ZrTiSiGe (P21)

ZrTiSiGe was derived from ZrTiSi2 (Pmn21; itself made from TiSi by substitution) by making a 2 + 2 superlattice of Si and Ge (100) planes (on the ordered crystal's own axes).

PBE: plane-wave DFT (VASP), gave the structure
PET-OMat-S: machine-learned potential, relaxed for itself

Computing times, on virtual CPUs of a shared server
Method | k-points | One run
PBE (VASP) | 6×5×4 | 3.1 min on 8 CPUs
PET-OMat-S | n/a | under 1 s on 1 CPU
One run is the wall time to compute the 16-atom cell from scratch, at fixed geometry with those k-points, plus any analysis of its bands, orbitals and charges, which differs between methods.

The density of states is a broadened average over interpolated bands, and can be 20% or more from the value at the Fermi level itself.

data_ZrTiSiGe
_symmetry_space_group_name_H-M 'P21'
_symmetry_Int_Tables_number 4
_cell_length_a 6.834
_cell_length_b 5.243
_cell_length_c 7.582
_cell_angle_alpha 90
_cell_angle_beta 90.03
_cell_angle_gamma 90
loop_
_atom_site_label
_atom_site_fract_x
_atom_site_fract_y
_atom_site_fract_z
Ge1 0.1866 0.3455 0.1273
Si1 0.1912 0.356 0.6224
Ge2 0.7178 0.154 0.1278
Si2 0.2798 0.6429 0.378
Ti1 0.0726 0.8661 0.1321
Ti2 0.0752 0.8765 0.6186
Zr1 0.573 0.6337 0.1299
Zr2 0.4234 0.1253 0.3795

Property | Method and value
Formation energy (eV/atom) | PBE gives −0.756, PET-OMat-S gives −0.757
Volume per atom (Å³) | PBE gives 16.98, PET-OMat-S gives 17.00
Bulk modulus (GPa) | PET-OMat-S gives 133
Density of states within 0.4 eV of E_F (states/eV per atom) | PBE gives 0.40

It has no band gap in PBE, and the states at the Fermi level are mainly Ti d and Zr d.

At 0 K, PET-OMat-S finds no imaginary vibration in a supercell of 64 atoms.